LaAuZn2Ge (Imm2)

The starting structure is a calculated one from the Alexandria database (agm005002984).

How was it computed?
We optimised the atoms and lattice with plane-wave r2SCAN in our DFT code, keeping the symmetry. For comparison we relaxed it with PBEsol (our DFT code).

Computing times, on virtual CPUs of a shared AMD EPYC server
Method | k-points | One run
r2SCAN (our DFT code) | 9×9×9 | 79 s on 1 CPU
PBEsol (our DFT code) | 9×9×9 | 61 s on 1 CPU
r2SCAN-L (VASP) | 9×9×9 | not given
rSCAN (GPAW) | 9×9×9 | not given
N12-SX (VASP) | 8×8×8 | not given
HSE06 (our DFT code) | 7×7×7 | 58 s on 4 CPUs
One run is the wall time to compute the 5-atom cell from scratch, at fixed geometry with those k-points, plus any analysis of its bands, orbitals and charges, which differs between methods. N12-SX (VASP) takes its exact exchange from every second k-point along each axis.

The plasma energy is the unscreened one, from the bands' slopes on the Fermi surface, which was sampled on a fine grid of its own, and not on the k-mesh. It is not the plasmon's energy, which is shifted by transitions between bands. Among metals that have been measured, Drude fits to optical data mostly come within 10% of such values for simple and noble metals. They are up to about 40% lower for transition metals and their compounds, and lower still for strongly correlated ones. The mean over directions is a root mean square. Spin-orbit coupling can matter with Au: in tests on metals with 5d elements, it lowered the plasma energy by 5% typically and 17% at most. The resistivity is only the part that phonons cause in a perfect, ordered crystal, by the Boltzmann equation with harmonic phonons and no thermal expansion. In tests, half of 74 compounds measured 1.1 to 2 times r2SCAN's value, or 1.2 to 2.1 times PBEsol's, in part from their defects. A quarter measured more, carbides often several times as much, and a few about a third less than was computed. Spin-orbit coupling is left out, and can matter with Au: in tests with Ta, W, Re, Ir and Pt, leaving it out put the resistivity 4 to 36% low. The mean over directions is the inverse of the mean conductivity, and is near a polycrystal's value.

Where are the atoms?
The crystal is orthorhombic (Imm2). Its primitive cell in POSCAR format:
LaAuZn2Ge
1.0
-4.2858 0 0
0 4.3437 0
2.1429 -2.1718 -5.3515
Zn Ge La Au
2 1 1 1
Direct
0.3796 0.3796 0.7592
0.2515 0.7515 0.503
0.6097 0.6097 0.2195
0.9986 0.9986 0.9972
0.7473 0.2473 0.4946

What is known of its stability?
At 0 K, r2SCAN finds no imaginary vibration in a supercell of 135 atoms.

What does the calculation predict?
Property | r2SCAN | PBEsol
Formation energy (eV/atom) | −0.608 | −0.573
Volume per atom (Å³) | 19.92 | 19.37
Resistivity from phonons at 300 K (mean over directions), in μΩ cm | 22.3 | 21.0
Drude plasma energy (mean over directions), in eV | 4.91 | 4.86

It has no band gap in r2SCAN. It has none in N12-SX or HSE06 either.